Relaxed structures: As2Se3

In As2Se3, one Se atom in 24 (site 2 of 3) was replaced by Sb, I or Bi. All runs used one cell of 40 atoms, in which the atoms and the lattice relaxed.

Sb substituting for Se (site 2 of 3) in As2Se3 (P21/c), 1 in 24, spin-polarized, relaxed in r2SCAN+D3(BJ):
40
Lattice="8.6729 -0.0268 -0.0266 0.034 -10.0394 0.0022 -0.0527 0.0024 -12.1077" pbc="T T T"
As 8.143 -6.851 -12.014
As 3.805 -6.817 -11.985
Se 0.134 -8.858 -10.923
Se 4.459 -8.864 -10.939
Se 6.16 -2.074 -10.607
Se 1.796 -2.026 -10.615
Se 2.3 -5.957 -10.28
Se 6.634 -5.976 -10.311
As 1.696 -8.056 -9.262
As 6.024 -8.069 -9.279
As 0.409 -3.037 -8.899
As 4.755 -3.032 -8.876
Se 8.503 -0.934 -7.967
Se 4.146 -0.918 -7.887
Se 4.636 -7.041 -7.562
Se 0.294 -7.039 -7.549
Se 1.979 -3.814 -7.229
Se 6.321 -3.801 -7.211
As 2.638 -1.767 -6.184
As 7.019 -1.739 -6.215
As 1.675 -8.256 -5.934
As 5.998 -8.283 -5.949
Se 2.331 -6.21 -4.879
Se 6.68 -6.241 -4.895
Se 4.027 -2.981 -4.559
Se 8.411 -2.948 -4.631
Se 0.164 -9.122 -4.241
Se 4.492 -9.113 -4.23
As 8.231 -7.055 -3.229
As 3.884 -7.014 -3.214
As 6.987 -1.948 -2.919
As 2.628 -1.966 -2.838
Sb 6.444 -4.307 -1.866
Se 2.002 -4.083 -1.864
Se 6.837 -8.104 -1.52
Se 2.484 -8.029 -1.503
Se 4.189 -1.237 -1.163
Se 8.513 -1.196 -1.212
As 0.489 -3.228 -0.159
As 4.769 -3.287 -0.044

Sb substituting for Se (site 2 of 3) in As2Se3 (P21/c), 1 in 24, spin-polarized, relaxed in rVV10:
40
Lattice="8.6045 -0.055 -0.0349 0.0664 -10.0482 0.001 -0.0416 0.0011 -12.4355" pbc="T T T"
As 8.201 -6.863 -12.314
As 3.892 -6.82 -12.277
Se 4.492 -8.952 -11.232
Se 0.199 -8.928 -11.213
Se 1.773 -2.051 -10.905
Se 6.126 -2.106 -10.913
Se 6.65 -5.965 -10.558
Se 2.353 -5.937 -10.516
As 1.802 -8.114 -9.489
As 6.1 -8.138 -9.512
As 0.321 -3.084 -9.158
As 4.641 -3.089 -9.156
Se 4.098 -0.897 -8.152
Se 8.424 -0.931 -8.218
Se 4.647 -7.083 -7.758
Se 0.338 -7.067 -7.739
Se 1.936 -3.886 -7.427
Se 6.232 -3.888 -7.421
As 2.55 -1.754 -6.389
As 6.89 -1.747 -6.415
As 1.779 -8.286 -6.067
As 6.06 -8.341 -6.089
Se 2.39 -6.156 -5.006
Se 6.704 -6.213 -5.035
Se 8.333 -2.96 -4.774
Se 4.009 -2.97 -4.693
Se 0.225 -9.167 -4.322
Se 4.514 -9.174 -4.311
As 3.97 -6.993 -3.278
As 8.29 -7.048 -3.305
As 6.844 -1.915 -3.031
As 2.542 -1.931 -2.939
Sb 6.334 -4.358 -2.002
Se 1.973 -4.128 -1.958
Se 6.825 -8.113 -1.556
Se 2.5 -8.028 -1.53
Se 8.413 -1.175 -1.253
Se 4.134 -1.194 -1.197
As 0.412 -3.262 -0.198
As 4.67 -3.332 -0.084

I substituting for Se (site 2 of 3) in As2Se3 (P21/c), 1 in 24, spin-polarized, relaxed in r2SCAN+D3(BJ):
40
Lattice="8.6518 0.0268 -0.0242 -0.0337 -10.1743 0.0455 -0.0597 0.0576 -12.1331" pbc="T T T"
As 4.578 -3.098 -12.118
As 3.72 -6.885 -11.973
As 8.008 -6.88 -11.995
Se 0.037 -8.922 -10.884
Se 4.345 -8.927 -10.897
Se 1.838 -2.015 -10.656
Se 6.106 -1.987 -10.61
Se 2.191 -6.003 -10.29
Se 6.489 -6.028 -10.288
As 1.588 -8.084 -9.237
As 5.92 -8.121 -9.248
As 0.451 -3.043 -8.923
As 4.774 -3.04 -8.851
Se 8.507 -0.889 -7.993
Se 4.146 -0.922 -7.9
Se 0.19 -7.064 -7.526
Se 4.542 -7.075 -7.531
Se 1.998 -3.819 -7.239
Se 6.378 -3.794 -7.217
As 2.626 -1.758 -6.19
As 7.017 -1.705 -6.24
As 1.606 -8.266 -5.942
As 5.89 -8.336 -5.932
Se 2.233 -6.252 -4.823
Se 6.559 -6.321 -4.84
Se 4.049 -2.937 -4.59
Se 8.4 -2.829 -4.588
Se 0.107 -9.238 -4.264
Se 4.349 -9.203 -4.249
As 8.121 -7.167 -3.193
As 3.79 -7.118 -3.185
As 7.1 -1.548 -3
As 2.645 -1.962 -2.859
Se 2.077 -4.082 -1.854
I 6.237 -4.441 -1.733
Se 6.75 -8.234 -1.479
Se 2.392 -8.139 -1.467
Se 4.253 -1.174 -1.212
Se 8.575 -1.149 -1.194
As 0.527 -3.282 -0.161

I substituting for Se (site 2 of 3) in As2Se3 (P21/c), 1 in 24, spin-polarized, relaxed in rVV10:
40
Lattice="8.5609 -0.012 -0.014 0.0122 -10.1422 0.0269 -0.0744 0.0341 -12.4736" pbc="T T T"
As 4.5 -3.075 -12.445
As 3.724 -6.87 -12.315
As 7.957 -6.898 -12.334
Se -0.006 -8.974 -11.185
Se 4.271 -8.981 -11.196
Se 1.882 -2.016 -10.976
Se 6.098 -1.982 -10.907
Se 6.408 -5.987 -10.574
Se 2.134 -5.948 -10.594
As 1.601 -8.104 -9.501
As 5.895 -8.149 -9.499
As 0.438 -3.076 -9.186
As 4.71 -3.094 -9.111
Se 8.476 -0.885 -8.215
Se 4.153 -0.901 -8.131
Se 0.153 -7.054 -7.742
Se 4.463 -7.074 -7.736
Se 2.022 -3.898 -7.458
Se 6.35 -3.899 -7.439
As 2.591 -1.768 -6.366
As 6.934 -1.745 -6.412
As 5.872 -8.369 -6.103
As 1.631 -8.275 -6.129
Se 6.488 -6.287 -4.975
Se 2.186 -6.201 -4.955
Se 4.077 -2.97 -4.732
Se 8.359 -2.922 -4.723
Se 0.07 -9.303 -4.377
Se 4.286 -9.257 -4.358
As 8.077 -7.187 -3.273
As 3.794 -7.095 -3.273
As 7.019 -1.61 -3.084
As 2.618 -1.957 -2.964
Se 2.11 -4.143 -1.911
I 6.252 -4.469 -1.814
Se 6.643 -8.264 -1.506
Se 2.341 -8.123 -1.501
Se 4.266 -1.102 -1.278
Se 8.532 -1.148 -1.241
As 0.525 -3.307 -0.169

Bi substituting for Se (site 2 of 3) in As2Se3 (P21/c), 1 in 24, spin-polarized, relaxed in r2SCAN+D3(BJ):
40
Lattice="8.6937 -0.0603 -0.0332 0.0741 -10.0619 -0.0154 -0.0429 -0.0196 -12.1118" pbc="T T T"
As 4.683 -3.319 -12.126
As 3.87 -6.868 -12.001
As 8.235 -6.914 -12.032
Se 4.531 -8.919 -10.969
Se 0.194 -8.897 -10.948
Se 1.785 -2.05 -10.614
Se 6.165 -2.124 -10.61
Se 2.372 -6.008 -10.295
Se 6.72 -6.04 -10.336
As 1.758 -8.109 -9.284
As 6.1 -8.133 -9.308
As 0.396 -3.054 -8.898
As 4.762 -3.067 -8.872
Se 8.525 -0.981 -7.98
Se 4.154 -0.95 -7.886
Se 0.359 -7.087 -7.573
Se 4.715 -7.101 -7.59
Se 1.969 -3.836 -7.23
Se 6.329 -3.838 -7.209
As 2.638 -1.79 -6.189
As 7.039 -1.777 -6.222
As 1.743 -8.294 -5.956
As 6.065 -8.348 -5.973
Se 6.784 -6.305 -4.937
Se 2.402 -6.242 -4.91
Se 4.028 -3.001 -4.551
Se 8.429 -2.975 -4.635
Se 0.234 -9.158 -4.26
Se 4.557 -9.154 -4.248
As 8.332 -7.121 -3.266
As 3.945 -7.051 -3.241
As 7.002 -1.957 -2.933
As 2.627 -1.978 -2.835
Bi 6.367 -4.422 -1.938
Se 1.992 -4.09 -1.857
Se 6.918 -8.133 -1.548
Se 2.542 -8.05 -1.524
Se 4.186 -1.254 -1.159
Se 8.527 -1.233 -1.224
As 0.476 -3.226 -0.156

Bi substituting for Se (site 2 of 3) in As2Se3 (P21/c), 1 in 24, spin-polarized, relaxed in rVV10:
40
Lattice="8.6194 -0.0953 -0.0436 0.114 -10.0676 -0.021 -0.0292 -0.0255 -12.4418" pbc="T T T"
As 3.965 -6.879 -12.3
As 8.298 -6.927 -12.339
Se 4.569 -9.016 -11.267
Se 0.264 -8.966 -11.246
Se 6.135 -2.157 -10.916
Se 1.759 -2.076 -10.907
Se 6.736 -6.034 -10.592
Se 2.435 -5.992 -10.537
As 1.868 -8.171 -9.517
As 6.18 -8.208 -9.548
As 0.308 -3.101 -9.158
As 4.648 -3.126 -9.157
Se 8.444 -0.986 -8.228
Se 4.11 -0.934 -8.147
Se 0.407 -7.114 -7.771
Se 4.728 -7.148 -7.794
Se 1.93 -3.916 -7.434
Se 6.235 -3.937 -7.424
As 2.555 -1.789 -6.392
As 6.908 -1.798 -6.422
As 6.132 -8.411 -6.121
As 1.85 -8.327 -6.096
Se 6.811 -6.28 -5.086
Se 2.467 -6.189 -5.046
Se 8.35 -3.002 -4.779
Se 4.014 -3.007 -4.68
Se 0.296 -9.201 -4.348
Se 4.584 -9.226 -4.341
As 8.397 -7.113 -3.353
As 4.03 -7.042 -3.313
As 6.858 -1.928 -3.054
As 2.547 -1.95 -2.935
Bi 6.253 -4.479 -2.075
Se 1.963 -4.138 -1.94
Se 2.559 -8.051 -1.555
Se 6.908 -8.134 -1.591
Se 8.424 -1.212 -1.274
Se 4.142 -1.213 -1.198
As 0.389 -3.253 -0.197
As 4.63 -3.341 -0.05
